Crystal record: Hf3TiPb2 (Fmm2)

Hf3TiPb2 was derived from Hf2Ge (I4/mcm) by replacing 25% of the Hf by Ti in an ordered pattern, then replacing Ge by Pb.

Our DFT code relaxed the cell in PBEsol, with our DFT code's soft PAW datasets, plane waves to 420 eV, Gaussian smearing of 0.1 eV. A copy was also relaxed with the hybrid HSE06 (our DFT code), the machine-learned potential PET-OMat-S and r2SCAN (our DFT code).

Computing times, on virtual CPUs of a shared AMD EPYC server
Method | k-points | One run
PBEsol (our DFT code) | 8×8×8 | 78 s on 1 CPU
r2SCAN (our DFT code) | 8×8×8 | 75 s on 1 CPU
OFR2 (VASP) | 8×8×8 | not given
HSE06 (our DFT code) | 7×7×7 | 59 s on 8 CPUs
PET-OMat-S | n/a | under 1 s on 1 CPU
One run is the wall time to compute the 6-atom cell from scratch, at fixed geometry with those k-points, plus any analysis of its bands, orbitals and charges, which differs between methods.

A machine-learned potential finds that this structure, once disturbed, distorts and gains at least 16 meV per atom. HSE06 tends to make a metal's bands too wide and its moments too large, so a GGA is often nearer to measurement. The density of states is a broadened average over interpolated bands, and can be 20% or more from the value at the Fermi level itself.

Formation energy (eV/atom): PBEsol gives 0.041, HSE06 gives 0.009, PET-OMat-S gives 0.096, r2SCAN gives 0.011
Volume per atom (Å³): PBEsol gives 21.87, HSE06 gives 22.35, PET-OMat-S gives 22.75, r2SCAN gives 22.37
Density of states at E_F (states/eV per atom): PBEsol gives 0.46, HSE06 gives 0.38, r2SCAN gives 0.41
Highest phonon at Γ (cm⁻¹): PBEsol gives 245, HSE06 gives 239, PET-OMat-S gives 234, r2SCAN gives 241

It has no band gap in PBEsol, and the states at the Fermi level are mainly Hf d and Ti d. It has none in HSE06 either.

At 0 K, PBEsol finds a vibration that is very soft or unstable, though PBEsol in the program GPAW finds no imaginary vibration at the zone centre. In PBEsol it is unstable against its elements.

Orthorhombic, Fmm2 (No. 42), with a = 5.715 Å, b = 9.389 Å, c = 9.782 Å
Pb 8b (1/4, 1/4, 0.254)
Ti 4a (0, 0, 0.852)
Hf 4a (0, 0, 0.134), 8c (0, 0.348, 0.003)